Relaxed structures: Ga2AlP2As

Films of Ga2AlP2As with (11-20) faces were cut to different thicknesses. Each has the bulk's composition, and bare surfaces. Indices refer to the conventional cell of the ordered crystal (P3m1). The in-plane lattice was held at the bulk's, and all atoms relaxed.

The (11-20) surface of Ga2AlP2As (P3m1), 3.9 Å film, relaxed in r2SCAN:
12
Lattice="9.5825 0 0 0 6.7725 0 0 0 14.9742" pbc="T T F"
As 8.665 1.319 6.208
P 2.286 3.571 6.37
P 5.449 5.791 6.369
Al 6.489 0.918 7.217
Ga 0.145 3.253 7.21
Ga 3.318 5.465 7.223
Ga 3.318 2.079 7.751
Al 6.489 4.304 7.757
Ga 0.145 6.639 7.764
P 2.286 0.185 8.605
P 5.449 2.404 8.605
As 8.665 4.706 8.766

The (11-20) surface of Ga2AlP2As (P3m1), 3.9 Å film, relaxed in PBE:
12
Lattice="9.6727 0 0 0 6.8369 0 0 0 14.9742" pbc="T T F"
As 8.74 1.333 6.172
P 2.307 3.605 6.347
P 5.507 5.847 6.357
Al 6.553 0.925 7.22
Ga 0.143 3.286 7.212
Ga 3.351 5.515 7.225
Ga 3.351 2.097 7.749
Al 6.553 4.343 7.754
Ga 0.143 6.705 7.762
P 2.307 0.187 8.627
P 5.507 2.428 8.617
As 8.74 4.751 8.802

The (11-20) surface of Ga2AlP2As (P3m1), 5.9 Å film, relaxed in r2SCAN:
18
Lattice="9.5825 0 0 0 6.7725 0 0 0 16.9484" pbc="T T F"
As 8.796 1.094 6.22
P 2.438 3.394 6.36
P 5.545 5.656 6.374
Ga 0.171 3.219 6.828
Al 6.464 0.96 6.882
Ga 3.299 5.482 6.904
P 2.287 0.165 8.474
Ga 9.481 0.214 8.474
Ga 3.086 2.423 8.474
P 5.484 2.405 8.474
Al 6.201 4.7 8.474
As 8.674 4.665 8.474
Ga 3.299 5.482 10.044
Al 6.464 0.96 10.067
Ga 0.171 3.219 10.12
P 2.438 3.394 10.589
P 5.545 5.656 10.575
As 8.796 1.094 10.729

The (11-20) surface of Ga2AlP2As (P3m1), 5.9 Å film, relaxed in PBE:
18
Lattice="9.6727 0 0 0 6.8369 0 0 0 16.9484" pbc="T T F"
As 8.874 1.094 6.182
P 2.467 3.422 6.331
P 5.606 5.709 6.353
Ga 0.172 3.248 6.809
Al 6.528 0.962 6.89
Ga 3.334 5.533 6.894
P 2.305 0.171 8.474
Ga 9.56 0.229 8.474
P 5.539 2.437 8.474
Ga 3.113 2.454 8.474
As 8.746 4.712 8.474
Al 6.249 4.756 8.474
Al 6.528 0.962 10.059
Ga 0.172 3.248 10.14
Ga 3.334 5.533 10.055
P 2.467 3.422 10.618
P 5.606 5.709 10.596
As 8.874 1.094 10.767

The (11-20) surface of Ga2AlP2As (P3m1), 7.9 Å film, relaxed in r2SCAN:
24
Lattice="9.5825 0 0 0 6.7725 0 0 0 18.9226" pbc="T T F"
As 8.796 1.097 6.191
P 2.441 3.39 6.375
P 5.55 5.652 6.379
Ga 0.194 3.172 6.924
Al 6.506 0.911 6.996
Ga 3.334 5.44 7.015
Ga 9.552 0.13 8.333
Ga 3.121 2.358 8.397
Al 6.25 4.623 8.377
P 2.332 0.114 8.53
P 5.503 2.358 8.534
As 8.707 4.618 8.52
As 8.707 1.232 10.403
P 2.332 3.5 10.393
P 5.503 5.744 10.388
Al 6.25 1.237 10.545
Ga 3.121 5.744 10.526
Ga 9.552 3.516 10.59
Ga 3.334 2.053 11.907
Al 6.506 4.297 11.926
Ga 0.194 6.558 11.999
P 2.441 0.004 12.547
P 5.55 2.266 12.544
As 8.796 4.483 12.732

The (11-20) surface of Ga2AlP2As (P3m1), 7.9 Å film, relaxed in PBE:
24
Lattice="9.6727 0 0 0 6.8369 0 0 0 18.9226" pbc="T T F"
As 8.87 1.1 6.136
P 2.468 3.421 6.335
P 5.614 5.705 6.354
Ga 0.194 3.2 6.896
Al 6.572 0.912 7.001
Ga 3.372 5.49 6.999
Ga 9.64 0.135 8.309
Ga 3.149 2.384 8.383
Al 6.303 4.673 8.373
P 2.353 0.117 8.524
P 5.556 2.387 8.53
As 8.783 4.662 8.517
As 8.783 1.243 10.405
P 2.353 3.535 10.399
P 5.556 5.805 10.392
Al 6.303 1.254 10.55
Ga 3.149 5.802 10.54
Ga 9.64 3.553 10.614
Ga 3.372 2.071 11.923
Al 6.572 4.331 11.921
Ga 0.194 6.618 12.027
P 2.468 0.002 12.588
P 5.614 2.286 12.569
As 8.87 4.519 12.787
